Orthorhombic Co4Ni3PtB4 from first principles

This crystal was modelled from CoNiB (Fmmm; itself made from Co2B by substitution) by replacing 25% of the Ni by Pt in an ordered pattern.

Method
We optimised the atoms and lattice with plane-wave PBEsol in VASP, keeping the symmetry. For comparison we relaxed it with the machine-learned potential PET-OMat-S.

Computing times, on virtual CPUs of a shared server
Method | k-points | One run
PBEsol (VASP) | 8×7×7 | 2.9 min on 8 CPUs
PET-OMat-S | n/a | under 1 s on 1 CPU
One run is the wall time to compute the 12-atom cell from scratch, at fixed geometry with those k-points, plus any analysis of its bands, orbitals and charges, which differs between methods.

The density of states is a broadened average over interpolated bands, and can be 20% or more from the value at the Fermi level itself. Bulk Co4Ni3PtB4 was computed with parallel spins. At its relaxed geometry under PBEsol, one antiparallel start ends about 25 meV per magnetic atom higher, and no other order was tried. A review of the runs doubts the density of states, as the average over energy may be far from the value at the Fermi level itself, and can even change the other way.

Structure
data_Co4Ni3PtB4
_symmetry_space_group_name_H-M 'Amm2'
_symmetry_Int_Tables_number 38
_cell_length_a 4.266
_cell_length_b 7.09
_cell_length_c 7.054
_cell_angle_alpha 90
_cell_angle_beta 90
_cell_angle_gamma 90
loop_
_atom_site_label
_atom_site_fract_x
_atom_site_fract_y
_atom_site_fract_z
B1 0.2326 0.2441 0.2519
Co1 0.5 0.332 0.4997
Co2 0 0.1686 0.4996
Pt1 0.5 0 0.6647
Ni1 0 0 0.1695
Ni2 0.5 0 0.3178
Ni3 0 0 0.8417

Properties
Formation energy (eV/atom): PBEsol gives −0.268, PET-OMat-S gives −0.211
Spin moment per atom (μB): PBEsol gives 0.25
Volume per atom (Å³): PBEsol gives 8.89, PET-OMat-S gives 9.17
Bulk modulus (GPa): PET-OMat-S gives 249
Density of states within 0.4 eV of E_F (states/eV per atom): PBEsol gives 0.87

It has no band gap in PBEsol, and the states at the Fermi level are mainly Co d and Ni d.

Stability
At 0 K, PET-OMat-S finds no imaginary vibration at the zone centre. Its PBEsol energy of mixing from CoNiB and CoPtB in the Fmmm structure is −14 meV/atom.